Relaxed structures: NbP

The amount of O in NbP was varied, by putting it in place of one P atom in cells of 36, 16 and 8 atoms. In each cell the atoms and the lattice relaxed.

O substituting for P in NbP (P63/mmc), 5.56% O, relaxed in PBEsol (VASP):
{"group": "R3m", "cell": {"a": 9.758, "c": 20.058}, "sites": [["Nb", "9b", 0.2121, 0.1061, 0.9416], ["Nb", "9b", 0.2212, 0.4424, 0.7767], ["Nb", "9b", 0.2217, 0.1108, 0.6103], ["Nb", "9b", 0.2218, 0.4437, 0.1103], ["Nb", "9b", 0.2219, 0.1109, 0.777], ["Nb", "9b", 0.222, 0.4441, 0.9438], ["O", "3a", 0, 0, 0.877], ["P", "3a", 0, 0, 0.1941], ["P", "3a", 0, 0, 0.5273], ["P", "9b", 0.1083, 0.5542, 0.0281], ["P", "9b", 0.1099, 0.555, 0.36], ["P", "9b", 0.1111, 0.2221, 0.0274], ["P", "18c", 0.0012, 0.3341, 0.5271]]}

O substituting for P in NbP (P63/mmc), 12.5% O, relaxed in PBEsol (VASP):
{"group": "P3m1", "cell": {"a": 6.471, "c": 6.658}, "sites": [["Nb", "1c", "2/3", "1/3", 0.0035], ["Nb", "1c", "2/3", "1/3", 0.506], ["Nb", "3d", 0.1587, 0.3174, 0.0108], ["Nb", "3d", 0.1676, 0.3353, 0.5036], ["O", "1a", 0, 0, 0.2078], ["P", "1b", "1/3", "2/3", 0.7515], ["P", "3d", 0.0003, 0.5001, 0.2538], ["P", "3d", 0.3309, 0.1654, 0.7525]]}

O substituting for P in NbP (P63/mmc), 25% O, relaxed in PBEsol (VASP):
8
Lattice="3.1681 0 0 -1.584 2.7436 0 0 0 13.1339" pbc="T T T"
Nb 0 0 0.162
O 1.584 0.915 1.642
Nb 0 0 3.122
P 0 1.829 4.782
Nb 0 0 6.503
P 1.584 0.915 8.209
Nb 0 0 9.914
P 0 1.829 11.636
